HfZrMo2 (Fm-3m)

HfZrMo2 was modelled from HfTaMo2 (Fm-3m) by replacing Ta by Zr.

Method
Our DFT code relaxed the cell in r2SCAN, with our DFT code's soft PAW datasets, plane waves to 500 eV, Gaussian smearing of 0.1 eV. A copy was also relaxed with PBEsol (our DFT code).

Computing times, on virtual CPUs of a shared Intel Xeon server
Method | k-points | One run
r2SCAN (our DFT code) | 10×10×10 | 25 s on 1 CPU
PBEsol (our DFT code) | 10×10×10 | 17 s on 1 CPU
MGGAC (VASP) | 10×10×10 | not given
SCAN (VASP) | 10×10×10 | not given
HSE06 (our DFT code) | 8×8×8 | 58 s on 4 CPUs
PBEsol+DMFT (w2dynamics) | 16×16×16 | not given
One run is the wall time to compute the 4-atom cell from scratch, at fixed geometry with those k-points, plus any analysis of its bands, orbitals and charges, which differs between methods. DMFT's k-points and times are for primitive cells, which can have fewer atoms, and one run covers its bands and all the iterations of its loop.

The plasma energy is the unscreened one, from the bands' slopes on the Fermi surface, which was sampled on a fine grid of its own, and not on the k-mesh. It is not the plasmon's energy, which is shifted by transitions between bands. Among metals that have been measured, Drude fits to optical data mostly come within 10% of such values for simple and noble metals. They are up to about 40% lower for transition metals and their compounds, and lower still for strongly correlated ones. Spin-orbit coupling can matter with Hf: in tests on metals with 5d elements, it lowered the plasma energy by 5% typically and 17% at most. The product ρλ of resistivity and mean free path follows from the Fermi surface alone, which was sampled on a fine grid of its own, and not on the k-mesh. It assumes one mean free path λ for all electrons, and gives neither ρ nor λ by itself. The smaller it is, the less resistivity a thin film's or wire's surfaces add. As a guide to real films it is rough: among metals that have been measured, fits to resistivity against thickness match it for some, and are larger for most, at times tenfold. Spin-orbit coupling can matter with Hf: in tests on W and Pt, it raised ρλ by 10 to 25%.

Structure
The crystal is cubic (Fm-3m). Its primitive cell in JSON:
{"lattice_angstrom": [[0.0, 3.3213, 3.3213], [3.3213, 0.0, 3.3213], [3.3213, 3.3213, 0.0]], "species": ["Mo", "Mo", "Hf", "Zr"], "fractional": [[0.25, 0.25, 0.25], [0.75, 0.75, 0.75], [0.0, 0.0, 0.0], [0.5, 0.5, 0.5]]}

Properties
Method | Formation energy (eV/atom) | Volume per atom (Å³) | Drude plasma energy (mean over directions), in eV | Resistivity times mean free path, ρλ (mean over directions), in 10⁻¹⁶ Ω m²
r2SCAN | 0.082 | 18.32 | 8.23 | 4.05
PBEsol | 0.044 | 17.83 | 8.41 | 3.90

It has no band gap in r2SCAN. It has none in HSE06 either. The machine-learned potential SevenNet-0 disagrees on the formation energy, giving −0.168 eV/atom. Dynamical mean-field theory (PBEsol+DMFT in w2dynamics; U = 3.2 eV and J = 0.53 eV on Mo d) describes the paramagnet at 600 K. Such results depend on U and J. The paramagnet is a Fermi liquid. It has a mass enhancement of 1.1 and no large unscreened d moment.

Stability
At 0 K, r2SCAN finds no imaginary vibration in a supercell of 256 atoms, though the machine-learned potential SevenNet-0 finds almost no stiffness against one strain. In r2SCAN it is unstable against its elements.